Monoclinic Ba2ZnHgO4 from first principles

Ba2ZnHgO4 was derived from BaZnO2 (R-3m) by making a 2 + 2 superlattice of Zn and Hg (10-10) planes (on the ordered crystal's own axes).

r2SCAN: meta-GGA DFT (VASP), gave the structure
HSE06: hybrid DFT (Quantum ESPRESSO), at the r2SCAN geometry
PBEsol: plane-wave DFT (VASP), relaxed for itself

Computing times, on virtual CPUs of a shared AMD EPYC server
Method | k-points | One run
r2SCAN (VASP) | 6×3×2 | not given
PBEsol (VASP) | 6×3×2 | not given
mBEEF (VASP) | 6×3×2 | not given
HSE06 (Quantum ESPRESSO) | 3×2×1 | 11 min on 16 CPUs
RS-DDH (VASP) | 3×2×1 | not given
One run is the wall time to compute the 16-atom cell from scratch, at fixed geometry with those k-points, plus any analysis of its bands, orbitals and charges, which differs between methods. One run of RS-DDH (VASP) leaves out the run for its permittivity.

Spin-orbit coupling is left out of the properties listed below, though the crystal holds Hg. Optical values are for the mean permittivity over polarisations, from direct transitions, broadened by 0.1 eV or more, and lack excitons, local fields and phonons. They have a k-mesh of their own (8×4×4), which can leave them a few per cent off. For HSE06 they come from the transitions of r2SCAN, all moved by the difference between the direct gaps, which can jump by a few tenths of an eV where that gap changes its k-point or its bands. The onset of absorption is not the band gap. In tests on known crystals, it was typically 23% too low in PBEsol and 8% too low in r2SCAN, but 9% too high with the hybrid HSE06. In tests on transparent crystals, the index at 589 nm was typically 11% too high in PBEsol and 6% too high in r2SCAN, and 3 or 4% off with the hybrid HSE06.

The crystal is monoclinic (P21/m). Its primitive cell in extended XYZ format, in Å:
16
Lattice="-4.1138 0 0 0 -6.2818 -4.7201 0 -6.3359 9.5132" pbc="T T T"
O 0 -7.506 -0.065
O 0 -7.677 7.205
O -2.057 -1.139 1.178
O -2.057 -7.754 3.584
O 0 -5.184 4.777
O 0 -4.85 -2.349
O -2.057 -5.098 1.299
O -2.057 -11.263 3.543
Hg 0 -3.204 4.707
Hg -2.057 -3.118 1.248
Zn 0 -3.095 -2.321
Zn -2.057 -9.509 3.555
Ba 0 -12.515 4.776
Ba 0 -6.428 2.412
Ba -2.057 -6.425 5.972
Ba -2.057 -6.176 -1.177

Ba has 6 O at 2.67 to 2.73 Å.

Property | r2SCAN | HSE06 | PBEsol
Band gap (eV) | 2.76 | 3.77 | 2.36
Formation energy (eV/atom) | −1.957 | n/a | −1.838
Volume per atom (Å³) | 23.05 | n/a | 22.50
Onset of strong absorption (10 per μm), in eV | 3.60 | 4.54 | 3.23
Reflectance at 589 nm (%) | 10.7 | 8.9 | 12.7
Refractive index at 589 nm | 1.97 | 1.85 | 2.11

In r2SCAN the gap is indirect; the valence edge is mainly O p. The hybrid RS-DDH in the program VASP disagrees on the band gap, giving 4.82 eV.